Relaxed structures: V2CGe

In V2CGe, every Ge atom was replaced by Ga or Sn. Each began in the structure of V2CGe, and the atoms and the lattice relaxed within its symmetry.

V2CGe (P63/mmc), relaxed in SOGGA11 (VASP):
{"group": "P6_3/mmc", "cell": {"a": 3.053, "c": 12.312}, "sites": [["C", "2a", 0, 0, 0], ["Ge", "2c", "1/3", "2/3", 0.25], ["V", "4f", "1/3", "2/3", 0.5877]]}

V2CGe (P63/mmc), relaxed in LDA (CP2K):
{"group": "P6_3/mmc", "cell": {"a": 2.953, "c": 11.939}, "sites": [["C", "2a", 0, 0, 0], ["Ge", "2c", "1/3", "2/3", 0.25], ["V", "4f", "1/3", "2/3", 0.5888]]}

V2CGa (P63/mmc), relaxed in SOGGA11 (VASP):
{"group": "P6_3/mmc", "cell": {"a": 2.981, "c": 13.012}, "sites": [["C", "2a", 0, 0, 0], ["Ga", "2c", "1/3", "2/3", 0.25], ["V", "4f", "1/3", "2/3", 0.5849]]}

V2CSn (P63/mmc), relaxed in SOGGA11 (VASP):
{"group": "P6_3/mmc", "cell": {"a": 3.155, "c": 13.186}, "sites": [["C", "2a", 0, 0, 0], ["Sn", "2c", "1/3", "2/3", 0.25], ["V", "4f", "1/3", "2/3", 0.5762]]}

V2CSn (P63/mmc), relaxed in LDA (CP2K):
{"group": "P6_3/mmc", "cell": {"a": 3.054, "c": 12.706}, "sites": [["C", "2a", 0, 0, 0], ["Sn", "2c", "1/3", "2/3", 0.25], ["V", "4f", "1/3", "2/3", 0.5777]]}

V2CSn (P63/mmc), held on the lattice of V2CGe, relaxed in r2SCAN (our DFT code):
{"group": "P6_3/mmc", "cell": {"a": 3.001, "c": 12.031}, "sites": [["C", "2a", 0, 0, 0], ["Sn", "2c", "1/3", "2/3", 0.25], ["V", "4f", "1/3", "2/3", 0.581]]}

V2CSn (P63/mmc), held on the lattice of V2CGe, relaxed in PBEsol (our DFT code):
{"group": "P6_3/mmc", "cell": {"a": 2.969, "c": 12.084}, "sites": [["C", "2a", 0, 0, 0], ["Sn", "2c", "1/3", "2/3", 0.25], ["V", "4f", "1/3", "2/3", 0.5816]]}

V2CSn (P63/mmc), held on the lattice of V2CGe, relaxed in SOGGA11 (VASP):
{"group": "P6_3/mmc", "cell": {"a": 3.053, "c": 12.314}, "sites": [["C", "2a", 0, 0, 0], ["Sn", "2c", "1/3", "2/3", 0.25], ["V", "4f", "1/3", "2/3", 0.5806]]}

V2CSn (P63/mmc), held on the lattice of V2CGe, relaxed in LDA (CP2K):
{"group": "P6_3/mmc", "cell": {"a": 2.953, "c": 11.939}, "sites": [["C", "2a", 0, 0, 0], ["Sn", "2c", "1/3", "2/3", 0.25], ["V", "4f", "1/3", "2/3", 0.5821]]}
